Relaxed structures: Fe2CoNi5

One point defect at a time was put into Fe2CoNi5: Fe-on-Co antisite; Ni vacancy (site 4 of 4). The perfect cell has 32 atoms. Its lattice was held, and the atoms relaxed.

Fe2CoNi5 (Pmmm), spin-polarized, relaxed in PBE:
{"group": "Pmmm", "cell": {"a": 3.522, "b": 3.583, "c": 7.049}, "sites": [["Co", "1b", 0.5, 0, 0], ["Fe", "2q", 0, 0, 0.2475], ["Ni", "1d", 0.5, 0, 0.5], ["Ni", "1e", 0, 0.5, 0], ["Ni", "1g", 0, 0.5, 0.5], ["Ni", "2t", 0.5, 0.5, 0.2496]]}

A neutral Fe-on-Co antisite in Fe2CoNi5 (Pmmm), 32-atom cell, spin-polarized, relaxed in PBE:
{"group": "Fmmm", "cell": {"a": 7.165, "b": 14.086, "c": 14.098}, "sites": [["Co", "4a", 0, 0, 0], ["Co", "8h", 0, 0.2492, 0.5], ["Fe", "4b", 0, 0, 0.5], ["Fe", "16m", 0, 0.1248, 0.1237], ["Fe", "16m", 0, 0.1262, 0.375], ["Ni", "8c", 0, 0.25, 0.25], ["Ni", "8i", 0, 0, 0.2502], ["Ni", "16j", 0.25, 0.25, 0.1249], ["Ni", "16k", 0.25, 0.125, 0.25], ["Ni", "16n", 0.2492, 0, 0.3748], ["Ni", "16o", 0.25, 0.1255, 0.5]]}

A neutral Ni vacancy (site 4 of 4) in Fe2CoNi5 (Pmmm), 32-atom cell, spin-polarized, relaxed in PBE:
{"group": "Fmmm", "cell": {"a": 7.165, "b": 14.086, "c": 14.098}, "sites": [["Co", "16o", 0.2465, 0.124, 0], ["Fe", "16j", 0.25, 0.25, 0.1239], ["Fe", "16n", 0.2441, 0, 0.1216], ["Ni", "4b", 0, 0, 0.5], ["Ni", "8c", 0, 0.25, 0.25], ["Ni", "8h", 0, 0.2499, 0.5], ["Ni", "8i", 0, 0, 0.2501], ["Ni", "16k", 0.25, 0.1246, 0.25], ["Ni", "16m", 0, 0.1244, 0.3754], ["Ni", "16m", 0, 0.1248, 0.1244]]}
